Relaxed structures from a DFT study of Li on Ga's site in Ga2O3 (C2/m)

They can include metastable forms and reference structures, such as a clean host or a free molecule. Learned potentials proposed many of the starting structures, and made any amorphous part.

A periodic cell (Ga63LiO96, charge +2), relaxed in r2SCAN:
160
Lattice="0 -12.1589 0 10.8679 0 5.6456 -2.7772 -6.0795 11.2817" pbc="T T T"
O -0.286 -7.828 1.388
O -0.144 -4.648 1.403
O -0.251 -10.846 1.511
Ga 0.655 -6.3 1.647
Ga 0.832 -9.289 1.724
Li 1.684 -0.817 1.796
Ga 1.387 -3.709 1.867
O 3.58 -10.613 2.194
O 3.556 -7.574 2.203
O 3.305 -4.457 2.203
O 3.51 -1.488 2.177
O -0.035 -12.082 2.313
O 1.051 -11.976 3.26
O 1.168 -6.073 3.417
O 1.196 -9.117 3.491
O 1.129 -2.995 3.491
Ga 4.026 -10.611 3.969
Ga 4.039 -7.576 3.976
Ga 3.989 -4.544 3.971
Ga 4.032 -1.508 3.953
O 5.026 -6.035 4.228
O 5.01 -3.042 4.221
O 5.008 -12.145 4.256
O 5.031 -9.098 4.274
Ga 6.904 -12.142 4.572
Ga 6.939 -9.105 4.596
Ga 0.814 -7.574 4.607
Ga 6.955 -6.066 4.624
Ga 6.921 -3.058 4.592
Ga 0.748 -13.724 4.74
Ga 0.746 -10.551 4.7
Ga 0.773 -4.584 4.66
O 2.651 -13.627 5.23
O 8.816 -12.198 5.346
O 2.665 -10.653 5.263
O 8.838 -9.168 5.318
O 2.703 -7.583 5.287
O 8.873 -6.078 5.313
O 2.67 -4.545 5.283
O 8.858 -3 5.332
O 0.619 -12.143 5.967
O 6.742 -10.65 5.99
O 0.636 -9.083 6.03
O 6.788 -7.589 6.003
O 0.64 -6.077 5.991
O 6.819 -4.537 6.014
O 0.624 -3.043 6.041
O 6.669 -1.536 5.979
Ga 2.53 -12.134 6.681
Ga 8.585 -10.667 6.699
Ga 2.542 -9.099 6.69
Ga 8.671 -7.632 6.693
Ga 2.548 -6.076 6.691
Ga 8.776 -4.553 6.687
Ga 2.529 -3.049 6.703
Ga 8.444 -1.522 6.655
O -1.678 -13.668 7.007
O 4.418 -12.137 7.014
O -1.679 -10.617 7.026
O 4.442 -9.109 7.016
O -1.704 -7.583 7.036
O 4.463 -6.069 6.996
O -1.703 -4.545 7.018
O 4.428 -3.051 6.987
Ga 5.363 -13.672 7.33
Ga -0.707 -12.144 7.319
Ga 5.427 -10.629 7.321
Ga -0.705 -9.09 7.335
Ga 5.449 -7.592 7.311
Ga -0.706 -6.063 7.287
Ga 5.462 -4.553 7.302
Ga -0.72 -15.197 7.358
O 2.178 -13.666 7.824
O 8.239 -12.195 7.846
O 2.16 -10.623 7.841
O 2.193 -7.587 7.838
O 8.393 -6.078 7.838
O 2.181 -4.561 7.839
O 8.465 -3.001 7.832
O 8.28 -9.153 7.854
O -0.18 -6.051 9.023
O -0.217 -15.204 9.109
O 5.927 -13.667 9.071
O -0.198 -12.15 9.081
O 5.927 -10.634 9.085
O -0.212 -9.078 9.098
O 5.939 -7.588 9.08
O 5.959 -4.535 9.07
Ga 2.648 -13.669 9.608
Ga 8.764 -12.139 9.614
Ga 2.659 -10.634 9.613
Ga 8.751 -9.092 9.631
Ga 2.716 -7.585 9.589
Ga 8.769 -6.07 9.635
Ga 2.687 -4.54 9.6
Ga 8.798 -3.021 9.642
O 3.672 -15.172 9.878
O 9.795 -13.645 9.884
O 3.648 -12.153 9.909
O 9.746 -10.611 9.921
O 3.667 -9.125 9.912
O 9.774 -7.59 9.914
O 3.688 -6.056 9.891
O 9.767 -4.552 9.931
Ga 5.567 -15.181 10.24
Ga -0.573 -13.684 10.241
Ga 5.561 -12.148 10.244
Ga -0.569 -10.618 10.203
Ga 5.569 -9.108 10.244
Ga -0.544 -7.518 10.223
Ga 5.581 -6.059 10.235
Ga -0.556 -16.752 10.269
O 1.384 -16.659 10.916
O 7.451 -15.168 10.931
O 1.32 -13.662 10.922
O 7.447 -12.146 10.934
O 1.328 -10.637 10.949
O 1.404 -7.602 10.899
O 7.436 -9.102 10.951
O 7.444 -6.066 10.95
O -0.616 -6.078 11.544
O 5.385 -13.651 11.644
O -0.75 -12.171 11.643
O 5.393 -10.629 11.649
O -0.694 -9.076 11.625
O 5.391 -7.587 11.646
O 5.399 -4.538 11.638
O -0.713 -15.216 11.652
Ga 1.241 -9.046 12.22
Ga 1.198 -6.011 12.25
Ga 1.183 -15.178 12.32
Ga 7.272 -13.662 12.335
Ga 1.127 -12.163 12.298
Ga 7.277 -10.617 12.343
Ga 7.262 -7.581 12.361
Ga 7.264 -4.549 12.355
O 3.078 -15.165 12.669
O 3.017 -12.116 12.7
O 3.067 -9.113 12.711
O 3.074 -6.063 12.672
Ga 4.067 -16.691 12.947
Ga 4.054 -13.638 12.959
Ga 4.082 -10.632 12.965
Ga 4.076 -7.58 12.961
O 6.918 -15.179 13.503
O 6.922 -12.142 13.491
O 6.921 -9.102 13.521
O 6.915 -6.066 13.537
O 4.531 -16.707 14.728
O 4.536 -13.655 14.736
O 4.559 -10.637 14.739
O 4.515 -7.6 14.744
Ga 7.395 -15.186 15.277
Ga 7.402 -12.142 15.259
Ga 7.416 -9.09 15.293
Ga 7.402 -6.066 15.318
O 8.376 -16.699 15.627
O 8.39 -13.664 15.565
O 8.398 -10.622 15.555
O 8.378 -7.577 15.696

A periodic cell (Ga63LiO96, charge +4, atomic moments summing to 3.5 μB), relaxed in r2SCAN:
160
Lattice="0 -12.1589 0 10.8679 0 5.6456 -2.7772 -6.0795 11.2817" pbc="T T T"
O -0.284 -7.605 1.375
O -0.284 -4.552 1.377
Ga 0.73 -9.109 1.656
Ga 0.693 -6.078 1.66
Ga 0.731 -3.049 1.657
O 1.698 -12.174 2.022
Li -0.44 -12.155 2.21
O 3.622 -10.688 2.182
O 3.533 -7.608 2.214
O 3.534 -4.552 2.213
O 3.625 -1.474 2.183
O 1.336 -12.16 3.225
O 1.168 -9.151 3.439
O 1.185 -6.079 3.434
O 1.169 -3.006 3.44
Ga 4.047 -10.631 3.995
Ga 4.015 -7.588 3.991
Ga 4.015 -4.572 3.991
Ga 4.047 -1.531 3.997
O 5.022 -12.16 4.253
O 5.012 -9.108 4.267
O 5.02 -6.08 4.275
O 5.013 -3.052 4.268
Ga 6.915 -12.159 4.582
Ga 6.913 -9.089 4.596
Ga 0.819 -7.568 4.595
Ga 6.936 -6.079 4.604
Ga 0.819 -4.59 4.596
Ga 6.913 -3.073 4.597
Ga 0.765 -13.824 4.76
Ga 0.766 -10.492 4.757
O 2.662 -13.66 5.254
O 8.792 -12.157 5.296
O 2.661 -10.657 5.252
O 8.794 -9.096 5.287
O 2.68 -7.607 5.307
O 8.834 -6.079 5.298
O 2.68 -4.551 5.307
O 8.793 -3.06 5.289
O 0.619 -12.159 5.873
O 6.721 -10.639 5.999
O 0.631 -9.077 6.03
O 6.767 -7.593 6.007
O 0.635 -6.08 6.025
O 6.768 -4.565 6.008
O 0.631 -3.082 6.031
O 6.721 -1.517 6.001
Ga 8.556 -10.605 6.625
Ga 8.556 -1.554 6.628
Ga 2.547 -12.158 6.679
Ga 2.54 -9.085 6.732
Ga 8.662 -7.583 6.689
Ga 2.527 -6.078 6.711
Ga 8.662 -4.576 6.694
Ga 2.54 -3.072 6.734
O -1.668 -13.666 6.923
O -1.667 -10.651 6.922
O 10.522 -10.578 6.887
O 10.523 -1.578 6.887
O 4.427 -12.157 7.009
O 4.425 -9.106 7.035
O 4.422 -6.078 7.046
O 4.426 -3.049 7.035
O -1.678 -7.589 7.115
O -1.678 -4.569 7.115
Ga -0.727 -15.185 7.301
Ga 5.407 -13.68 7.33
Ga -0.685 -12.159 7.281
Ga 5.408 -10.633 7.33
Ga -0.726 -9.132 7.3
Ga 5.442 -7.589 7.32
Ga 5.443 -4.567 7.319
Ga -0.668 -6.079 7.354
O 2.147 -13.674 7.823
O 8.429 -12.159 7.832
O 2.147 -10.641 7.822
O 8.318 -9.126 7.841
O 8.315 -3.034 7.843
O 2.119 -7.581 7.887
O 8.323 -6.081 7.866
O 2.119 -4.576 7.887
O -0.196 -12.159 9.046
O -0.195 -15.135 9.051
O 5.926 -13.666 9.091
O 5.928 -10.65 9.09
O -0.197 -9.183 9.052
O 5.933 -7.603 9.091
O 5.932 -4.552 9.092
O -0.382 -6.08 9.223
Ga 2.632 -13.679 9.608
Ga 2.632 -10.634 9.607
Ga 8.784 -9.131 9.61
Ga 2.672 -7.587 9.638
Ga 8.799 -6.08 9.636
Ga 2.67 -4.568 9.64
Ga 8.784 -3.03 9.613
O 9.843 -13.624 9.73
Ga 8.674 -12.16 9.666
O 9.844 -10.696 9.728
O 3.635 -15.196 9.918
O 3.623 -12.156 9.893
O 3.637 -9.118 9.917
O 9.783 -7.617 9.939
O 3.667 -6.077 9.943
O 9.784 -4.543 9.938
O -2.496 -16.711 10.158
Ga -0.54 -16.582 10.157
Ga 5.567 -15.192 10.244
Ga -0.568 -13.636 10.241
Ga -0.569 -10.683 10.241
Ga 5.569 -9.123 10.242
Ga -0.538 -7.736 10.158
O -2.497 -7.604 10.162
Ga 5.589 -6.078 10.245
Ga 5.514 -12.158 10.258
O 1.259 -16.814 10.938
O 7.481 -15.175 10.942
O 1.304 -13.693 10.931
O 1.304 -10.62 10.93
O 7.482 -9.144 10.941
O 1.262 -7.504 10.938
O 7.41 -12.159 10.96
O 7.48 -6.079 10.962
O -0.715 -15.243 11.638
O -0.739 -12.158 11.631
O -0.716 -9.072 11.638
O 5.443 -7.617 11.645
O 5.442 -4.542 11.645
O 5.383 -13.686 11.653
O 5.384 -10.63 11.651
Ga 1.159 -15.183 12.346
Ga 1.14 -12.16 12.345
Ga 1.161 -9.137 12.341
Ga 7.303 -7.591 12.339
Ga 7.303 -4.568 12.339
Ga 7.257 -13.683 12.354
Ga 7.258 -10.632 12.354
Ga 1.432 -6.08 12.354
O 3.034 -12.159 12.649
O 3.056 -15.218 12.655
O 3.057 -9.101 12.655
O 3.234 -6.082 12.666
Ga 4.032 -13.674 12.948
Ga 4.034 -10.645 12.946
Ga 4.148 -16.675 12.974
Ga 4.151 -7.647 12.975
O 6.963 -15.217 13.517
O 6.938 -12.158 13.502
O 6.963 -9.099 13.519
O 6.967 -6.08 13.549
O 4.516 -13.671 14.716
O 4.518 -10.648 14.715
O 4.536 -16.7 14.753
O 4.536 -7.62 14.755
Ga 7.365 -15.179 15.3
Ga 7.389 -12.157 15.278
Ga 7.364 -9.136 15.303
Ga 7.385 -6.078 15.325
O 8.402 -13.68 15.551
O 8.402 -10.635 15.553

A periodic cell (Ga63LiO96, charge +1, atomic moments summing to 2.5 μB), relaxed in r2SCAN:
160
Lattice="0 -12.1589 0 10.8679 0 5.6456 -2.7772 -6.0795 11.2817" pbc="T T T"
O -0.299 -10.63 1.255
O -0.3 -1.536 1.257
O -0.285 -7.611 1.385
O -0.284 -4.554 1.384
Li 0.789 -12.162 1.539
Ga 0.743 -9.12 1.664
Ga 0.705 -6.083 1.66
Ga 0.743 -3.046 1.665
O 3.558 -10.637 2.222
O 3.566 -7.598 2.21
O 3.566 -4.564 2.21
O 3.557 -1.525 2.223
O 1.081 -12.16 3.428
O 1.163 -9.133 3.443
O 1.18 -6.082 3.435
O 1.162 -3.029 3.443
Ga 4.057 -10.631 3.983
Ga 4.037 -7.593 3.981
Ga 4.038 -4.568 3.981
Ga 4.058 -1.53 3.982
O 5.03 -12.16 4.284
O 5.037 -9.109 4.28
O 5.04 -6.081 4.277
O 5.037 -3.052 4.28
Ga 6.926 -12.16 4.583
Ga 6.938 -9.11 4.594
Ga 0.821 -7.592 4.595
Ga 6.949 -6.081 4.606
Ga 0.822 -4.57 4.594
Ga 6.94 -3.052 4.594
Ga 0.813 -13.721 4.659
Ga 0.813 -10.599 4.66
O 2.696 -13.664 5.275
O 8.795 -12.16 5.294
O 2.696 -10.656 5.275
O 8.815 -9.115 5.291
O 2.7 -7.605 5.291
O 8.842 -6.082 5.3
O 2.701 -4.556 5.29
O 8.815 -3.048 5.292
O 0.636 -12.159 5.999
O 6.752 -10.637 5.998
O 0.642 -9.113 6.01
O 6.783 -7.598 6.008
O 0.652 -6.079 5.988
O 6.784 -4.564 6.008
O 0.643 -3.047 6.01
O 6.752 -1.524 5.998
Ga 2.533 -12.159 6.704
Ga 8.609 -10.635 6.661
Ga 2.54 -9.11 6.701
Ga 8.672 -7.598 6.693
Ga 2.539 -6.081 6.696
Ga 8.673 -4.564 6.694
Ga 2.541 -3.051 6.701
Ga 8.61 -1.525 6.662
O -1.664 -13.683 6.987
O 4.434 -12.159 7.028
O -1.664 -10.633 6.987
O 4.441 -9.117 7.024
O -1.69 -7.599 7.046
O 4.448 -6.081 7.026
O -1.69 -4.558 7.046
O 4.442 -3.044 7.024
Ga -0.685 -15.205 7.333
Ga 5.429 -13.679 7.318
Ga -0.689 -12.158 7.321
Ga 5.43 -10.639 7.319
Ga -0.686 -9.111 7.334
Ga 5.45 -7.599 7.315
Ga -0.682 -6.079 7.289
Ga 5.449 -4.563 7.313
O 2.171 -13.684 7.849
O 8.325 -12.16 7.829
O 2.17 -10.635 7.849
O 8.321 -9.132 7.849
O 8.322 -3.03 7.849
O 2.177 -7.598 7.855
O 8.318 -6.082 7.857
O 2.179 -4.563 7.855
O -0.242 -15.222 9.107
O 5.941 -13.673 9.081
O -0.213 -12.159 9.086
O 5.942 -10.644 9.082
O -0.241 -9.095 9.107
O 5.94 -7.603 9.087
O -0.232 -6.08 9.051
O 5.939 -4.556 9.086
Ga 2.658 -13.677 9.627
Ga 8.76 -12.16 9.607
Ga 2.657 -10.639 9.627
Ga 8.781 -9.117 9.623
Ga 2.68 -7.604 9.625
Ga 8.781 -6.08 9.631
Ga 2.681 -4.554 9.625
Ga 8.783 -3.045 9.623
O 9.809 -13.665 9.823
O 9.809 -10.655 9.826
O 3.673 -15.187 9.904
O 3.661 -12.158 9.904
O 3.673 -9.129 9.905
O 9.778 -7.602 9.926
O 3.674 -6.079 9.907
O 9.779 -4.559 9.926
Ga 5.572 -15.194 10.243
Ga 5.565 -12.159 10.245
Ga -0.565 -10.635 10.25
Ga 5.572 -9.124 10.244
Ga 5.572 -6.08 10.243
Ga -0.527 -16.756 10.287
Ga -0.565 -13.683 10.25
Ga -0.528 -7.562 10.288
O 1.369 -16.685 10.938
O 7.464 -15.192 10.937
O 1.323 -13.675 10.929
O 7.466 -12.16 10.931
O 1.323 -10.644 10.929
O 7.464 -9.128 10.938
O 1.369 -7.634 10.938
O 7.456 -6.081 10.952
O 5.407 -13.677 11.647
O -0.737 -12.16 11.639
O 5.407 -10.642 11.648
O -0.652 -6.08 11.566
O -0.716 -15.193 11.65
O -0.716 -9.127 11.651
O 5.406 -7.6 11.651
O 5.406 -4.56 11.651
Ga 1.168 -15.197 12.336
Ga 7.287 -13.682 12.337
Ga 1.153 -12.161 12.329
Ga 7.287 -10.638 12.337
Ga 1.167 -9.124 12.336
Ga 7.28 -7.597 12.342
Ga 1.13 -6.081 12.327
Ga 7.281 -4.563 12.341
O 3.07 -15.194 12.669
O 3.065 -12.162 12.659
O 3.07 -9.129 12.67
O 3.053 -6.082 12.668
Ga 4.053 -16.724 12.947
Ga 4.052 -7.599 12.947
Ga 4.066 -13.677 12.953
Ga 4.066 -10.647 12.954
O 6.942 -15.206 13.506
O 6.941 -12.159 13.491
O 6.942 -9.113 13.506
O 6.958 -6.08 13.534
O 4.525 -16.716 14.723
O 4.542 -13.674 14.726
O 4.542 -10.647 14.727
O 4.526 -7.605 14.724
Ga 7.379 -15.181 15.281
Ga 7.396 -12.158 15.271
Ga 7.378 -9.136 15.281
Ga 7.377 -6.08 15.313
O 8.392 -13.678 15.558
O 8.392 -10.639 15.558
O 8.344 -16.71 15.743
O 8.343 -7.608 15.744

A periodic cell (Ga63LiO96, charge +3, atomic moments summing to 2.6 μB), relaxed in r2SCAN:
160
Lattice="0 -12.1589 0 10.8679 0 5.6456 -2.7772 -6.0795 11.2817" pbc="T T T"
O -0.292 -7.627 1.382
O -0.281 -4.569 1.381
Ga 0.663 -9.194 1.653
Ga 0.688 -6.107 1.663
Ga 0.731 -3.063 1.664
O 1.586 -12.072 1.94
O 3.621 -10.678 2.195
O 3.536 -7.604 2.22
O 3.527 -4.548 2.214
O 3.611 -1.479 2.187
Li -0.469 -12.142 2.253
O 1.369 -12.137 3.178
O 1.161 -9.144 3.446
O 1.183 -6.083 3.437
O 1.166 -3.014 3.448
Ga 4.048 -10.631 4
Ga 4.019 -7.594 3.997
Ga 4.01 -4.569 3.991
Ga 4.045 -1.524 3.987
O 5.029 -12.158 4.261
O 5.021 -9.111 4.279
O 5.015 -6.078 4.276
O 5.006 -3.05 4.272
Ga 6.931 -12.154 4.594
Ga 6.931 -9.098 4.607
Ga 0.816 -7.579 4.589
Ga 6.933 -6.083 4.607
Ga 0.813 -4.595 4.6
Ga 6.909 -3.071 4.601
Ga 0.749 -10.491 4.744
Ga 0.766 -13.822 4.759
O 2.662 -13.658 5.253
O 8.803 -12.177 5.292
O 2.656 -10.659 5.254
O 8.809 -9.089 5.282
O 2.682 -7.61 5.311
O 8.831 -6.078 5.3
O 2.677 -4.554 5.309
O 8.795 -3.063 5.293
O 0.617 -12.162 5.873
O 6.766 -10.643 6.008
O 0.629 -9.082 6.037
O 6.764 -7.589 6.004
O 0.633 -6.085 6.024
O 6.764 -4.565 6.01
O 0.629 -3.079 6.034
O 6.718 -1.527 6.002
Ga 8.552 -1.547 6.634
Ga 2.553 -12.154 6.673
Ga 8.64 -10.603 6.655
Ga 2.542 -9.093 6.729
Ga 8.661 -7.594 6.698
Ga 2.524 -6.085 6.712
Ga 8.665 -4.58 6.693
Ga 2.536 -3.072 6.733
O -1.676 -13.668 6.926
O 4.436 -12.149 7.01
O -1.683 -10.654 6.961
O 10.498 -10.626 6.984
O 4.434 -9.119 7.036
O 4.421 -6.083 7.044
O 4.422 -3.05 7.034
O 10.499 -1.595 6.955
O -1.689 -7.59 7.109
O -1.679 -4.57 7.067
Ga -0.735 -15.188 7.305
Ga 5.403 -13.679 7.33
Ga -0.689 -12.162 7.283
Ga 5.444 -10.635 7.326
Ga -0.733 -9.132 7.299
Ga 5.442 -7.596 7.32
Ga 5.436 -4.569 7.318
Ga -0.677 -6.079 7.351
O 2.156 -13.67 7.82
O 2.145 -10.645 7.824
O 8.311 -3.041 7.846
O 8.376 -12.179 7.853
O 8.257 -9.11 7.853
O 2.127 -7.59 7.886
O 8.316 -6.081 7.866
O 2.12 -4.579 7.884
O -0.166 -15.128 9.043
O -0.197 -12.164 9.049
O 5.905 -13.671 9.094
O 5.915 -10.654 9.1
O -0.195 -9.187 9.05
O 5.91 -7.601 9.095
O 5.916 -4.555 9.091
O -0.334 -6.088 9.204
Ga 2.62 -13.684 9.61
Ga 2.624 -10.636 9.608
Ga 8.769 -9.13 9.607
Ga 2.658 -7.59 9.644
Ga 8.787 -6.082 9.637
Ga 2.637 -4.572 9.647
Ga 8.779 -3.031 9.616
O 9.837 -13.625 9.744
Ga 8.657 -12.161 9.676
O 9.795 -10.691 9.825
O 3.616 -15.205 9.916
O 3.611 -12.16 9.897
O 3.626 -9.121 9.92
O 9.773 -7.616 9.943
O 3.646 -6.076 9.944
O 9.78 -4.546 9.928
Ga -0.567 -16.579 10.14
Ga -0.544 -7.734 10.147
O -2.488 -7.598 10.136
Ga 5.551 -15.197 10.246
Ga -0.574 -13.647 10.249
Ga -0.574 -10.685 10.241
Ga 5.558 -9.123 10.247
Ga 5.569 -6.078 10.248
Ga 5.501 -12.161 10.263
O 1.234 -16.821 10.946
O 7.467 -15.176 10.935
O 1.298 -13.693 10.938
O 1.297 -10.62 10.933
O 7.464 -9.138 10.948
O 1.253 -7.516 10.945
O 7.392 -12.165 10.971
O 7.461 -6.08 10.956
O -0.738 -15.245 11.637
O -0.744 -12.161 11.634
O -0.728 -9.073 11.637
O 5.42 -7.617 11.645
O 5.422 -4.544 11.642
O 5.364 -13.688 11.651
O 5.373 -10.632 11.655
Ga 1.132 -12.158 12.349
Ga 1.151 -9.125 12.346
Ga 7.284 -7.591 12.34
Ga 7.287 -4.57 12.345
Ga 1.13 -15.189 12.353
Ga 7.243 -13.682 12.353
Ga 7.249 -10.631 12.36
Ga 1.393 -6.08 12.372
O 3.04 -15.217 12.653
O 3.026 -12.158 12.653
O 3.05 -9.105 12.658
O 3.207 -6.082 12.666
Ga 4.126 -16.677 12.974
Ga 4.018 -13.678 12.951
Ga 4.026 -10.645 12.952
Ga 4.13 -7.642 12.979
O 6.938 -15.206 13.502
O 6.923 -12.157 13.506
O 6.948 -9.1 13.524
O 6.941 -6.088 13.537
O 4.537 -16.702 14.749
O 4.507 -13.673 14.717
O 4.51 -10.649 14.72
O 4.524 -7.621 14.756
Ga 7.378 -15.187 15.286
Ga 7.386 -12.156 15.279
Ga 7.368 -9.124 15.305
Ga 7.4 -6.062 15.317
O 8.402 -13.675 15.539
O 8.408 -16.701 15.591
O 8.396 -10.632 15.556

A periodic cell (Ga31LiO48, charge +2), relaxed in r2SCAN:
80
Lattice="7.5168 1.5199 -5.6385 -6.1282 7.5993 -0.0024 4.7396 7.5993 5.6432" pbc="T T T"
O 3.475 6.105 -5.275
Li 1.776 9.232 -5.197
Ga 5.306 3.06 -4.554
Ga 5.382 6.069 -4.593
O 7.198 2.976 -4.19
O 1.156 7.706 -4.054
Ga 8.269 4.438 -3.909
Ga 2.296 6.057 -3.892
O 4.86 1.527 -3.427
O 4.892 4.58 -3.408
O 4.979 7.583 -3.424
O 1.311 8.575 -3.035
O 2.572 3.01 -2.182
O 8.737 7.623 -2.179
O 2.559 6.091 -2.107
O 2.606 12.148 -2.129
Ga 5.43 4.583 -1.652
Ga 5.461 7.604 -1.664
Ga -0.695 9.17 -1.691
Ga -0.657 6.046 -1.628
Ga 5.452 10.664 -1.649
Ga 5.472 13.699 -1.598
O 0.333 4.529 -1.357
O 6.441 9.135 -1.375
O 0.353 10.665 -1.414
O 6.444 6.084 -1.338
O 0.349 7.629 -1.346
O 6.456 12.169 -1.34
Ga 2.288 1.466 -1.041
Ga 2.219 4.476 -0.99
Ga 8.354 6.124 -1.036
Ga 8.332 9.153 -1.04
Ga 2.197 7.452 -0.814
Ga 2.147 10.834 -0.818
O 4.075 7.665 -0.404
O 4.073 10.637 -0.37
O 4.11 4.566 -0.323
O -1.946 6.037 -0.329
O 10.239 9.104 -0.321
O -1.95 9.162 -0.343
O 4.126 13.714 -0.289
O -3.967 7.597 0.246
O 2.024 9.14 0.238
O 8.122 7.607 0.336
O 8.18 10.649 0.349
O 2.064 3.006 0.394
O 2.042 6.016 0.435
O 2.064 12.24 0.467
Ga 3.971 9.157 1.012
Ga 3.789 15.24 1.041
Ga 3.943 6.025 1.087
Ga -2.236 7.591 1.059
Ga -2.173 10.616 1.072
Ga 4.007 12.214 1.11
O -0.257 7.57 1.309
O -0.253 4.469 1.446
O 5.814 6.096 1.412
O 5.845 9.153 1.373
O -0.247 10.647 1.363
O 5.913 12.223 1.415
Ga 0.672 6.023 1.72
Ga 6.811 7.621 1.66
Ga 0.701 9.104 1.659
Ga 6.866 10.655 1.683
Ga 0.683 12.186 1.736
O 3.534 7.619 2.129
O -2.534 9.106 2.226
O 3.619 10.655 2.209
O 3.67 13.745 2.239
O 3.619 4.543 2.264
O 1.221 9.127 3.42
O 1.245 15.184 3.38
O 1.187 12.188 3.484
Ga 3.95 7.589 3.888
Ga 4.081 10.599 4.003
O 5.025 9.04 4.348
O -1.124 13.745 4.43
Ga 0.848 10.648 4.609
Ga 0.883 13.727 4.618
O 2.738 10.622 5.309

A periodic cell (Ga31LiO48, charge +2), relaxed in r2SCAN:
80
Lattice="7.5168 1.5199 -5.6385 -6.1282 7.5993 -0.0024 4.7396 7.5993 5.6432" pbc="T T T"
O 3.469 6.11 -5.281
Li 1.845 9.196 -4.95
Ga 5.31 3.081 -4.567
Ga 5.371 6.087 -4.596
O 7.181 3.043 -4.249
O 1.161 7.651 -4.01
Ga 8.255 4.478 -3.928
Ga 2.304 6.023 -3.888
O 4.895 1.533 -3.434
O 4.876 4.598 -3.414
O 4.965 7.603 -3.428
O 1.366 8.477 -2.953
O 2.586 3.015 -2.19
O 8.73 7.63 -2.184
O 2.564 6.073 -2.103
O 2.602 12.162 -2.145
Ga 5.42 4.593 -1.66
Ga 5.462 7.614 -1.67
Ga -0.698 9.184 -1.691
Ga 5.452 10.669 -1.657
Ga -0.67 6.044 -1.633
O 0.33 4.537 -1.367
O 6.445 9.143 -1.389
O 0.354 10.676 -1.429
O 6.44 6.092 -1.348
O 0.331 7.627 -1.309
O 6.453 12.175 -1.342
Ga 2.272 1.477 -1.048
Ga 2.22 4.476 -0.991
Ga 8.347 6.132 -1.043
Ga 8.338 9.164 -1.05
Ga 2.21 7.453 -0.832
Ga 2.149 10.843 -0.833
O 4.077 7.674 -0.406
O -1.956 9.173 -0.351
O 4.069 10.642 -0.384
O 4.113 4.57 -0.32
O -1.958 6.048 -0.336
O 10.234 9.108 -0.327
O 4.126 13.724 -0.291
O -3.968 7.61 0.236
O 2.024 9.144 0.227
O 8.122 7.612 0.333
O 8.184 10.653 0.343
O 2.063 3.025 0.386
O 2.046 6.034 0.436
O 2.063 12.249 0.454
Ga -2.239 7.606 1.049
Ga 3.965 9.157 1.015
Ga 3.789 15.25 1.032
Ga 3.938 6.037 1.099
Ga -2.174 10.63 1.063
Ga 4.006 12.218 1.094
O -0.259 7.587 1.291
O -0.263 4.506 1.432
O 5.813 6.1 1.401
O 5.842 9.156 1.356
O -0.247 10.658 1.352
O 5.908 12.208 1.411
Ga 0.706 9.12 1.648
Ga 0.675 6.046 1.713
Ga 6.806 7.624 1.653
Ga 6.87 10.647 1.677
Ga 0.684 12.194 1.726
O 3.552 7.626 2.153
O -2.532 9.118 2.216
O 3.604 10.667 2.193
O 3.67 13.752 2.233
O 3.613 4.549 2.262
O 1.216 9.138 3.41
O 1.241 15.194 3.372
O 1.188 12.199 3.473
Ga 3.987 7.605 3.923
Ga 4.065 10.617 3.987
Ga -2.048 12.183 4.035
O 5.04 9.08 4.303
O -1.112 13.736 4.421
Ga 0.845 10.66 4.599
Ga 0.875 13.737 4.608
O 2.724 10.645 5.291

A periodic cell (Ga31LiO48, charge +4, net moment 4 μB), relaxed in HSE06:
80
Lattice="7.5168 1.5199 -5.6385 -6.1282 7.5993 -0.0024 4.7396 7.5993 5.6432" pbc="T T T"
O 3.468 6.161 -5.301
Ga 5.189 3.077 -4.683
Ga 5.343 6.074 -4.612
O 7.17 3.102 -4.43
O 1.036 7.536 -4.411
Ga 2.156 6.082 -4.003
O 3.085 9.103 -3.766
O 5.077 1.523 -3.456
O 4.966 4.556 -3.472
O 5.096 7.627 -3.473
Li 0.889 9.126 -3.485
O 2.774 9.114 -2.62
O 2.58 3.085 -2.288
O 2.556 6.134 -2.215
O 8.686 7.583 -2.188
O 2.527 12.111 -2.234
Ga 5.443 4.523 -1.705
Ga -0.659 6.105 -1.684
Ga 5.458 7.571 -1.656
Ga 5.458 10.646 -1.671
O 0.39 7.656 -1.551
Ga -0.775 9.106 -1.623
O 0.372 10.566 -1.569
Ga 5.412 13.679 -1.619
O 0.314 4.58 -1.386
O 6.414 6.038 -1.368
O 6.416 9.11 -1.388
O 6.427 12.172 -1.39
Ga 2.196 1.659 -1.175
Ga 2.245 4.563 -1.093
Ga 8.308 6.083 -1.074
Ga 8.307 9.121 -1.092
Ga 2.167 10.8 -0.881
Ga 2.166 7.437 -0.849
O 4.117 4.509 -0.388
O -2.059 6.191 -0.396
O 4.071 7.611 -0.393
O -2.12 9.009 -0.374
O 10.167 9.126 -0.37
O 4.069 10.621 -0.418
O 4.033 13.656 -0.374
O 2.062 9.127 0.214
O 2.079 2.995 0.332
O 8.122 10.655 0.306
O 2.089 6.002 0.395
O 8.101 7.608 0.371
O 2.028 12.194 0.385
Ga 3.969 9.122 1.017
Ga 3.792 15.174 0.967
Ga 3.959 6.064 1.09
Ga -1.908 7.583 1.067
Ga -2.187 10.643 1.055
Ga 3.946 12.195 1.078
O -0.078 7.582 1.233
O -0.254 10.604 1.224
O -0.265 4.545 1.335
O 5.844 12.208 1.347
O 5.825 6.087 1.421
O 5.835 9.133 1.414
Ga 0.747 3.046 1.622
Ga 0.789 9.147 1.628
Ga 6.787 10.674 1.589
Ga 0.643 12.149 1.62
Ga 0.748 6.015 1.698
Ga 6.795 7.608 1.689
O 3.625 4.548 2.228
O 3.623 7.614 2.222
O -2.428 9.073 2.156
O 3.609 10.634 2.181
O 3.559 13.712 2.209
O 1.173 9.113 3.394
O 1.156 12.111 3.368
O 0.993 15.208 3.539
Ga 4.031 7.611 4.016
Ga 4.024 10.674 3.97
O 4.998 9.144 4.489
Ga 0.806 10.613 4.535
Ga 0.848 13.553 4.476
O -1.12 13.689 4.497
O 2.662 10.683 5.236
